Relaxed structures: CoSi

Films of CoSi with (001) faces were cut to different thicknesses. Each has the bulk's composition, and bare surfaces. The in-plane lattice was held at the bulk's, and all atoms relaxed.

The (001) surface of CoSi (P213), 4.4 Å film, relaxed in PBE (VASP):
8
Lattice="4.4292 0 0 0 4.4292 0 0 0 16.1436" pbc="T T F"
Co 3.808 0.689 6.693
Si 1.622 1.505 6.651
Si 3.75 2.909 7.247
Co 1.547 3.756 7.39
Co 0.668 1.542 8.753
Si 2.893 0.694 8.897
Co 2.835 2.903 9.451
Si 0.592 3.719 9.493

The (001) surface of CoSi (P213), 6.6 Å film, relaxed in PBE (VASP):
12
Lattice="4.4292 0 0 0 4.4292 0 0 0 18.3582" pbc="T T F"
Co 3.782 0.679 6.65
Si 1.583 1.485 6.621
Si 3.729 2.9 7.247
Co 1.543 3.736 7.437
Si 2.883 0.687 8.775
Co 0.644 1.582 8.765
Co 2.859 2.847 9.593
Si 0.669 3.742 9.584
Co 3.758 0.694 10.921
Si 1.514 1.529 11.111
Si 3.798 2.945 11.737
Co 1.568 3.75 11.708

The (001) surface of CoSi (P213), 8.9 Å film, relaxed in PBE (VASP):
16
Lattice="4.4292 0 0 0 4.4292 0 0 0 20.5728" pbc="T T F"
Co 3.819 0.693 6.645
Si 1.618 1.496 6.615
Si 3.763 2.914 7.248
Co 1.581 3.75 7.442
Co 0.665 1.578 8.75
Si 2.918 0.694 8.769
Co 2.864 2.854 9.627
Si 0.686 3.738 9.577
Co 3.78 0.64 10.946
Si 1.528 1.524 10.995
Si 3.725 2.908 11.803
Co 1.55 3.792 11.823
Co 0.634 1.535 13.131
Si 2.881 0.699 13.325
Co 2.824 2.907 13.928
Si 0.597 3.71 13.957

The (001) surface of CoSi (P213), 11.1 Å film, relaxed in PBE (VASP):
20
Lattice="4.4292 0 0 0 4.4292 0 0 0 22.7874" pbc="T T F"
Co 3.794 0.688 6.64
Si 1.596 1.489 6.612
Si 3.742 2.91 7.246
Co 1.563 3.743 7.439
Co 0.646 1.58 8.747
Si 2.899 0.69 8.765
Co 2.842 2.85 9.635
Si 0.672 3.739 9.578
Co 3.766 0.642 10.937
Si 1.504 1.521 10.989
Si 3.719 2.908 11.799
Co 1.551 3.787 11.85
Si 2.886 0.69 13.209
Co 0.628 1.579 13.152
Co 2.86 2.85 14.04
Si 0.684 3.739 14.022
Co 3.778 0.686 15.348
Si 1.527 1.52 15.542
Co 1.58 3.741 16.147
Si 3.81 2.94 16.176
